Relaxed structures: Li5NBr2

In Li5NBr2, every Br atom was replaced by Cl or I. Each began in the structure of Li5NBr2, and the atoms and the lattice relaxed within its symmetry.

Li5NBr2 (Immm), relaxed in LAK (VASP):
{"group": "Immm", "cell": {"a": 3.901, "b": 6.041, "c": 11.828}, "sites": [["Br", "4j", 0, 0.5, 0.1742], ["Li", "2a", 0, 0, 0], ["Li", "8l", 0, 0.2832, 0.3811], ["N", "2b", 0, 0.5, 0.5]]}

Li5NBr2 (Immm), relaxed in PBEsol+D3(BJ) (SIESTA):
{"group": "Immm", "cell": {"a": 3.867, "b": 5.917, "c": 11.403}, "sites": [["Br", "4j", 0, 0.5, 0.1729], ["Li", "2a", 0, 0, 0], ["Li", "8l", 0, 0.2785, 0.3776], ["N", "2b", 0, 0.5, 0.5]]}

Li5NCl2 (Immm), relaxed in HSE06 (VASP):
{"group": "Immm", "cell": {"a": 3.777, "b": 5.707, "c": 11.35}, "sites": [["Cl", "4j", 0, 0.5, 0.179], ["Li", "2a", 0, 0, 0], ["Li", "8l", 0, 0.2752, 0.3756], ["N", "2b", 0, 0.5, 0.5]]}

Li5NCl2 (Immm), relaxed in r2SCAN (VASP):
{"group": "Immm", "cell": {"a": 3.789, "b": 5.675, "c": 11.29}, "sites": [["Cl", "4j", 0, 0.5, 0.1788], ["Li", "2a", 0, 0, 0], ["Li", "8l", 0, 0.2742, 0.3737], ["N", "2b", 0, 0.5, 0.5]]}

Li5NCl2 (Immm), relaxed in LAK (VASP):
{"group": "Immm", "cell": {"a": 3.782, "b": 5.709, "c": 11.41}, "sites": [["Cl", "4j", 0, 0.5, 0.1793], ["Li", "2a", 0, 0, 0], ["Li", "8l", 0, 0.2741, 0.3752], ["N", "2b", 0, 0.5, 0.5]]}

Li5NCl2 (Immm), relaxed in PBEsol+D3(BJ) (SIESTA):
{"group": "Immm", "cell": {"a": 3.772, "b": 5.62, "c": 11.086}, "sites": [["Cl", "4j", 0, 0.5, 0.1778], ["Li", "2a", 0, 0, 0], ["Li", "8l", 0, 0.2695, 0.3725], ["N", "2b", 0, 0.5, 0.5]]}

Li5NI2 (Immm), relaxed in HSE06 (VASP):
{"group": "Immm", "cell": {"a": 4.054, "b": 6.441, "c": 12.361}, "sites": [["I", "4j", 0, 0.5, 0.1708], ["Li", "2a", 0, 0, 0], ["Li", "8l", 0, 0.2965, 0.3882], ["N", "2b", 0, 0.5, 0.5]]}

Li5NI2 (Immm), relaxed in r2SCAN (VASP):
{"group": "Immm", "cell": {"a": 4.06, "b": 6.448, "c": 12.319}, "sites": [["I", "4j", 0, 0.5, 0.1704], ["Li", "2a", 0, 0, 0], ["Li", "8l", 0, 0.2957, 0.3871], ["N", "2b", 0, 0.5, 0.5]]}

Li5NI2 (Immm), relaxed in LAK (VASP):
{"group": "Immm", "cell": {"a": 4.102, "b": 6.509, "c": 12.558}, "sites": [["I", "4j", 0, 0.5, 0.1701], ["Li", "2a", 0, 0, 0], ["Li", "8l", 0, 0.2966, 0.389], ["N", "2b", 0, 0.5, 0.5]]}

Li5NI2 (Immm), relaxed in PBEsol+D3(BJ) (SIESTA):
{"group": "Immm", "cell": {"a": 4.015, "b": 6.336, "c": 11.961}, "sites": [["I", "4j", 0, 0.5, 0.1691], ["Li", "2a", 0, 0, 0], ["Li", "8l", 0, 0.2916, 0.3844], ["N", "2b", 0, 0.5, 0.5]]}

Li5NI2 (Immm), held on the lattice of Li5NBr2, relaxed in HSE06 (VASP):
{"group": "Immm", "cell": {"a": 3.883, "b": 6.018, "c": 11.728}, "sites": [["I", "4j", 0, 0.5, 0.1693], ["Li", "2a", 0, 0, 0], ["Li", "8l", 0, 0.2904, 0.3843], ["N", "2b", 0, 0.5, 0.5]]}

Li5NI2 (Immm), held on the lattice of Li5NBr2, relaxed in PBEsol (VASP):
{"group": "Immm", "cell": {"a": 3.874, "b": 5.976, "c": 11.628}, "sites": [["I", "4j", 0, 0.5, 0.1689], ["Li", "2a", 0, 0, 0], ["Li", "8l", 0, 0.2888, 0.3833], ["N", "2b", 0, 0.5, 0.5]]}

Li5NI2 (Immm), held on the lattice of Li5NBr2, relaxed in r2SCAN (VASP):
{"group": "Immm", "cell": {"a": 3.892, "b": 6.003, "c": 11.658}, "sites": [["I", "4j", 0, 0.5, 0.1684], ["Li", "2a", 0, 0, 0], ["Li", "8l", 0, 0.2898, 0.3832], ["N", "2b", 0, 0.5, 0.5]]}

Li5NI2 (Immm), held on the lattice of Li5NBr2, relaxed in LAK (VASP):
{"group": "Immm", "cell": {"a": 3.901, "b": 6.041, "c": 11.829}, "sites": [["I", "4j", 0, 0.5, 0.1689], ["Li", "2a", 0, 0, 0], ["Li", "8l", 0, 0.2907, 0.3849], ["N", "2b", 0, 0.5, 0.5]]}

Li5NI2 (Immm), held on the lattice of Li5NBr2, relaxed in PBEsol+D3(BJ) (SIESTA):
{"group": "Immm", "cell": {"a": 3.867, "b": 5.917, "c": 11.404}, "sites": [["I", "4j", 0, 0.5, 0.1668], ["Li", "2a", 0, 0, 0], ["Li", "8l", 0, 0.2863, 0.3812], ["N", "2b", 0, 0.5, 0.5]]}
